Relaxed structures: HfNi3Si4

Biaxial strain was applied to HfNi3Si4 in the (010) plane. Positive strain is tensile. Indices refer to the conventional cell of the ordered crystal (Pm). The atoms and the rest of the lattice relaxed, so that the only stress is the imposed one.

HfNi3Si4 (Pm), relaxed in r2SCAN-L (VASP):
{"group": "Pm", "cell": {"a": 4.983, "b": 3.491, "c": 6.524, "beta": 104.93}, "sites": [["Hf", "1b", 0.098, 0.5, 0.8588], ["Ni", "1a", 0.4719, 0, 0.1652], ["Ni", "1a", 0.9737, 0, 0.2082], ["Ni", "1b", 0.5388, 0.5, 0.6407], ["Si", "1a", 0.2037, 0, 0.5695], ["Si", "1a", 0.6458, 0, 0.8758], ["Si", "1b", 0.2772, 0.5, 0.2983], ["Si", "1b", 0.791, 0.5, 0.3835]]}

HfNi3Si4 (Pm), -1.5% biaxial strain in the (010) plane, relaxed in r2SCAN (VASP):
{"group": "Pm", "cell": {"a": 4.888, "b": 3.539, "c": 6.395, "beta": 104.8}, "sites": [["Hf", "1b", 0.1009, 0.5, 0.8583], ["Ni", "1a", 0.4728, 0, 0.1738], ["Ni", "1a", 0.9733, 0, 0.2055], ["Ni", "1b", 0.5399, 0.5, 0.6417], ["Si", "1a", 0.2065, 0, 0.568], ["Si", "1a", 0.6423, 0, 0.875], ["Si", "1b", 0.273, 0.5, 0.297], ["Si", "1b", 0.7913, 0.5, 0.3808]]}

HfNi3Si4 (Pm), -1.5% biaxial strain in the (010) plane, relaxed in PBEsol (VASP):
{"group": "Pm", "cell": {"a": 4.887, "b": 3.518, "c": 6.4, "beta": 104.82}, "sites": [["Hf", "1b", 0.1017, 0.5, 0.8599], ["Ni", "1a", 0.4725, 0, 0.1713], ["Ni", "1a", 0.9737, 0, 0.2052], ["Ni", "1b", 0.5395, 0.5, 0.6412], ["Si", "1a", 0.2026, 0, 0.5694], ["Si", "1a", 0.6457, 0, 0.8751], ["Si", "1b", 0.2733, 0.5, 0.2964], ["Si", "1b", 0.791, 0.5, 0.3815]]}

HfNi3Si4 (Pm), -1.5% biaxial strain in the (010) plane, relaxed in r2SCAN-L (VASP):
{"group": "Pm", "cell": {"a": 4.908, "b": 3.546, "c": 6.425, "beta": 104.93}, "sites": [["Hf", "1b", 0.1, 0.5, 0.8585], ["Ni", "1a", 0.4713, 0, 0.1691], ["Ni", "1a", 0.9734, 0, 0.2074], ["Ni", "1b", 0.5393, 0.5, 0.6423], ["Si", "1a", 0.2057, 0, 0.5701], ["Si", "1a", 0.6459, 0, 0.8743], ["Si", "1b", 0.2743, 0.5, 0.2972], ["Si", "1b", 0.7901, 0.5, 0.3812]]}

HfNi3Si4 (Pm), -3% biaxial strain in the (010) plane, relaxed in r2SCAN (VASP):
{"group": "Pm", "cell": {"a": 4.813, "b": 3.602, "c": 6.297, "beta": 104.8}, "sites": [["Hf", "1b", 0.1032, 0.5, 0.8577], ["Ni", "1a", 0.4716, 0, 0.178], ["Ni", "1a", 0.9731, 0, 0.2047], ["Ni", "1b", 0.5405, 0.5, 0.6438], ["Si", "1a", 0.2086, 0, 0.5685], ["Si", "1a", 0.6434, 0, 0.8734], ["Si", "1b", 0.2702, 0.5, 0.2963], ["Si", "1b", 0.7893, 0.5, 0.3776]]}

HfNi3Si4 (Pm), -3% biaxial strain in the (010) plane, relaxed in PBEsol (VASP):
{"group": "Pm", "cell": {"a": 4.813, "b": 3.582, "c": 6.303, "beta": 104.82}, "sites": [["Hf", "1b", 0.1038, 0.5, 0.8594], ["Ni", "1a", 0.4717, 0, 0.1755], ["Ni", "1a", 0.9737, 0, 0.2047], ["Ni", "1b", 0.5399, 0.5, 0.6432], ["Si", "1a", 0.2042, 0, 0.57], ["Si", "1a", 0.6467, 0, 0.8733], ["Si", "1b", 0.2706, 0.5, 0.2955], ["Si", "1b", 0.7894, 0.5, 0.3784]]}

HfNi3Si4 (Pm), -3% biaxial strain in the (010) plane, relaxed in r2SCAN-L (VASP):
{"group": "Pm", "cell": {"a": 4.833, "b": 3.612, "c": 6.328, "beta": 104.93}, "sites": [["Hf", "1b", 0.1023, 0.5, 0.858], ["Ni", "1a", 0.4702, 0, 0.1731], ["Ni", "1a", 0.9735, 0, 0.2068], ["Ni", "1b", 0.5397, 0.5, 0.6443], ["Si", "1a", 0.2082, 0, 0.5711], ["Si", "1a", 0.647, 0, 0.8726], ["Si", "1b", 0.2712, 0.5, 0.2964], ["Si", "1b", 0.7881, 0.5, 0.3777]]}

HfNi3Si4 (Pm), -4.5% biaxial strain in the (010) plane, relaxed in r2SCAN (VASP):
{"group": "Pm", "cell": {"a": 4.739, "b": 3.673, "c": 6.2, "beta": 104.8}, "sites": [["Hf", "1b", 0.1059, 0.5, 0.8567], ["Ni", "1a", 0.4701, 0, 0.1819], ["Ni", "1a", 0.9728, 0, 0.2042], ["Ni", "1b", 0.5409, 0.5, 0.6467], ["Si", "1a", 0.2109, 0, 0.5695], ["Si", "1a", 0.6459, 0, 0.8712], ["Si", "1b", 0.2672, 0.5, 0.2963], ["Si", "1b", 0.7863, 0.5, 0.3735]]}

HfNi3Si4 (Pm), -4.5% biaxial strain in the (010) plane, relaxed in PBEsol (VASP):
{"group": "Pm", "cell": {"a": 4.738, "b": 3.653, "c": 6.205, "beta": 104.82}, "sites": [["Hf", "1b", 0.1065, 0.5, 0.8587], ["Ni", "1a", 0.4703, 0, 0.1792], ["Ni", "1a", 0.9736, 0, 0.2044], ["Ni", "1b", 0.5401, 0.5, 0.646], ["Si", "1a", 0.2058, 0, 0.5711], ["Si", "1a", 0.6491, 0, 0.8708], ["Si", "1b", 0.2678, 0.5, 0.2953], ["Si", "1b", 0.7867, 0.5, 0.3744]]}

HfNi3Si4 (Pm), -4.5% biaxial strain in the (010) plane, relaxed in r2SCAN-L (VASP):
{"group": "Pm", "cell": {"a": 4.759, "b": 3.685, "c": 6.23, "beta": 104.93}, "sites": [["Hf", "1b", 0.1051, 0.5, 0.8569], ["Ni", "1a", 0.4688, 0, 0.1776], ["Ni", "1a", 0.9733, 0, 0.2062], ["Ni", "1b", 0.54, 0.5, 0.6473], ["Si", "1a", 0.2109, 0, 0.5722], ["Si", "1a", 0.6492, 0, 0.8704], ["Si", "1b", 0.2677, 0.5, 0.2962], ["Si", "1b", 0.785, 0.5, 0.3733]]}

HfNi3Si4 (Pm), -4.5% biaxial strain in the (010) plane, other dimensions held, relaxed in r2SCAN (VASP):
{"group": "Pm", "cell": {"a": 4.739, "b": 3.483, "c": 6.2, "beta": 104.8}, "sites": [["Hf", "1b", 0.1034, 0.5, 0.8597], ["Ni", "1a", 0.4745, 0, 0.1787], ["Ni", "1a", 0.9727, 0, 0.2002], ["Ni", "1b", 0.5421, 0.5, 0.6426], ["Si", "1a", 0.2018, 0, 0.567], ["Si", "1a", 0.6402, 0, 0.8733], ["Si", "1b", 0.2716, 0.5, 0.2976], ["Si", "1b", 0.7937, 0.5, 0.3807]]}

HfNi3Si4 (Pm), -4.5% biaxial strain in the (010) plane, other dimensions held, relaxed in PBEsol (VASP):
{"group": "Pm", "cell": {"a": 4.738, "b": 3.46, "c": 6.205, "beta": 104.82}, "sites": [["Hf", "1b", 0.1041, 0.5, 0.8612], ["Ni", "1a", 0.4743, 0, 0.1759], ["Ni", "1a", 0.9733, 0, 0.2004], ["Ni", "1b", 0.5417, 0.5, 0.642], ["Si", "1a", 0.198, 0, 0.5687], ["Si", "1a", 0.6435, 0, 0.8733], ["Si", "1b", 0.272, 0.5, 0.2972], ["Si", "1b", 0.7931, 0.5, 0.3812]]}

HfNi3Si4 (Pm), -4.5% biaxial strain in the (010) plane, other dimensions held, relaxed in r2SCAN-L (VASP):
{"group": "Pm", "cell": {"a": 4.759, "b": 3.492, "c": 6.23, "beta": 104.93}, "sites": [["Hf", "1b", 0.1028, 0.5, 0.8599], ["Ni", "1a", 0.4734, 0, 0.1748], ["Ni", "1a", 0.9729, 0, 0.2018], ["Ni", "1b", 0.5413, 0.5, 0.643], ["Si", "1a", 0.2011, 0, 0.5686], ["Si", "1a", 0.6428, 0, 0.8726], ["Si", "1b", 0.2725, 0.5, 0.2979], ["Si", "1b", 0.7932, 0.5, 0.3814]]}
